Tetragonal V2Cu5Pd from first principles

V2Cu5Pd was modelled from VNi3 (I4/mmm) by replacing 83.3% of the Ni by Cu in an ordered pattern, then replacing Ni by Pd.

Structure relaxed by PBEsol in the program VASP. Relaxed separately: the machine-learned potential SevenNet-l3i5, r2SCAN (VASP) and LDA (GPAW).

Computing times, on virtual CPUs of a shared Intel Xeon server
Method | k-points | One run
PBEsol (VASP) | 10×10×7 | not given
LDA (GPAW) | 10×10×7 | 2.1 min on 8 CPUs
r2SCAN (VASP) | 10×10×7 | not given
mBEEF (VASP) | 10×10×7 | not given
SevenNet-l3i5 | n/a | under 1 s on 1 CPU
One run is the wall time to compute the 8-atom cell from scratch, at fixed geometry with those k-points, plus any analysis of its bands, orbitals and charges, which differs between methods.

The cell's proportions changed by 30% as it relaxed. Optical values are for the mean permittivity over polarisations, from direct transitions, broadened by 0.1 eV or more, and lack excitons, local fields and phonons. They have a k-mesh of their own (18×18×14), which can leave them a few per cent off. Free electrons have Gaussian fillings of 0.2 eV here, and an assumed damping of 0.1 eV. In tests on known metals, the reflectance of orange or red light was typically 5 points off, but up to 30 in coloured ones such as copper and gold. In tests on known crystals, the index and extinction at 193 nm were typically 0.1 off, and at times 0.6. The density of states is a broadened average over interpolated bands, and can be 20% or more from the value at the Fermi level itself.

The crystal is tetragonal (P-4m2). Its primitive cell in extended XYZ format, in Å:
8
Lattice="1.8779 1.8779 -2.6557 1.8779 1.8779 2.6557 4.9 -4.9 0" pbc="T T T"
V 0.043 -0.043 0
V 4.285 -0.529 0
Cu 1.953 1.803 0
Cu 2.375 -2.375 0
Cu 4.614 -2.736 1.328
Cu 2.164 -0.286 -1.328
Cu 2.164 -0.286 1.328
Pd 4.614 -2.736 -1.328

Property | PBEsol | SevenNet-l3i5 | r2SCAN | LDA
Formation energy (eV/atom) | 0.101 | 0.084 | 0.112 | 0.095
Volume per atom (Å³) | 12.22 | 12.90 | 12.40 | 11.82
Reflectance at 589 nm (%) | 53.0 | n/a | 50.9 | n/a
Refractive index at 589 nm | 4.12 | n/a | 3.90 | n/a
Extinction coefficient at 193 nm | 1.92 | n/a | 1.64 | n/a
Bulk modulus (GPa) | n/a | 143 | n/a | n/a
Density of states at E_F (states/eV per atom) | 1.06 | n/a | 1.01 | 1.02

It has no band gap in PBEsol, and the states at the Fermi level are mainly V d and Cu d.

At 0 K, SevenNet-l3i5 finds no imaginary vibration in a supercell of 32 atoms. In PBEsol it is unstable against its elements.